Relaxed structures: Rh4BiP3S4

The P and Bi atoms of Rh4BiP3S4 were arranged in different patterns on the sites that they share. All patterns used one cell of 24 atoms with 8 of these sites, and the atoms and the lattice relaxed.

Rh4BiP3S4 (R3), relaxed in PBEsol (GPAW):
{"group": "R3", "cell": {"a": 8.277, "c": 9.73}, "sites": [["Bi", "3a", 0, 0, 0.8735], ["P", "9b", 0.0182, 0.2561, 0.3727], ["Rh", "3a", 0, 0, 0.4973], ["Rh", "9b", 0.1671, 0.352, 0.8325], ["S", "3a", 0, 0, 0.1282], ["S", "9b", 0.0886, 0.6897, 0.2952]]}

Rh4BiP3S4 (R3), P1 order with 50% unlike pairs, relaxed in HSE06 (VASP):
{"group": "R3", "cell": {"a": 8.259, "c": 9.764}, "sites": [["Bi", "3a", 0, 0, 0.6244], ["P", "9b", 0.0964, 0.4096, 0.7952], ["Rh", "3a", 0, 0, 0.0035], ["Rh", "9b", 0.0178, 0.5004, 0.0004], ["S", "3a", 0, 0, 0.3727], ["S", "9b", 0.0254, 0.7565, 0.8708]]}

Rh4BiP3S4 (R3), P1 order with 50% unlike pairs, relaxed in PBEsol (GPAW):
{"group": "R3", "cell": {"a": 8.277, "c": 9.729}, "sites": [["Bi", "3a", 0, 0, 0.1265], ["P", "9b", 0.0954, 0.4105, 0.294], ["Rh", "3a", 0, 0, 0.5027], ["Rh", "9b", 0.0186, 0.5005, 0.5008], ["S", "3a", 0, 0, 0.8718], ["S", "9b", 0.023, 0.7552, 0.3715]]}

Rh4BiP3S4 (R3), P1 order with 50% unlike pairs, relaxed in r2SCAN (VASP):
{"group": "R3", "cell": {"a": 8.318, "c": 9.843}, "sites": [["Bi", "3a", 0, 0, 0.6249], ["P", "9b", 0.0967, 0.4097, 0.7951], ["Rh", "3a", 0, 0, 0.0052], ["Rh", "9b", 0.0182, 0.498, 0.9999], ["S", "3a", 0, 0, 0.373], ["S", "9b", 0.0249, 0.756, 0.8706]]}

Rh4BiP3S4 (P1), P1 order with 42% unlike pairs, relaxed in PBEsol (GPAW):
24
Lattice="5.8363 -0.0077 5.8459 -5.7678 5.766 -0.0744 0.0704 -5.7707 5.7819" pbc="T T T"
Rh -2.901 2.906 -0.007
Rh -0.01 -0.076 0.123
P -3.502 2.246 2.172
S 0.605 -0.588 2.289
Rh -2.821 0.028 2.816
Rh 2.782 -0.011 2.854
Rh 0.08 2.835 2.922
S -2.211 3.502 3.475
P -0.652 0.683 3.578
Bi 0.739 -2.229 5.109
S -3.443 0.622 5.134
P 0.76 3.545 5.115
S 2.293 0.635 5.188
Rh -0.02 0.112 5.777
Rh -2.688 2.868 5.819
P -2.197 -0.638 6.395
S -0.501 2.305 6.359
P 3.624 -0.68 6.491
S -0.689 -3.677 6.588
S 0.881 -0.779 7.881
P 2.349 -3.556 8.05
Rh 0.143 2.954 8.483
S 3.633 -2.248 9.3
Bi -0.565 0.641 9.319

Rh4BiP3S4 (P1), P1 order with 42% unlike pairs, relaxed in r2SCAN (VASP):
24
Lattice="5.863 -0.011 5.8754 -5.8081 5.8065 -0.0641 0.059 -5.8122 5.8261" pbc="T T T"
Rh -2.934 2.936 0.017
Rh -0.029 -0.087 0.122
P -3.522 2.274 2.204
S 0.599 -0.59 2.309
Rh -2.838 0.032 2.828
Rh 2.802 0.003 2.85
Rh 0.085 2.839 2.949
S -2.241 3.515 3.493
P -0.65 0.673 3.59
Bi 0.734 -2.244 5.149
S -3.473 0.616 5.185
S 2.306 0.628 5.231
P 0.736 3.553 5.168
Rh -0.045 0.102 5.807
Rh -2.725 2.897 5.88
P -2.239 -0.629 6.435
S -0.512 2.32 6.403
P 3.625 -0.677 6.523
S -0.694 -3.695 6.627
S 0.855 -0.782 7.948
P 2.358 -3.573 8.113
Rh 0.142 2.961 8.55
S 3.63 -2.278 9.353
Bi -0.587 0.642 9.386
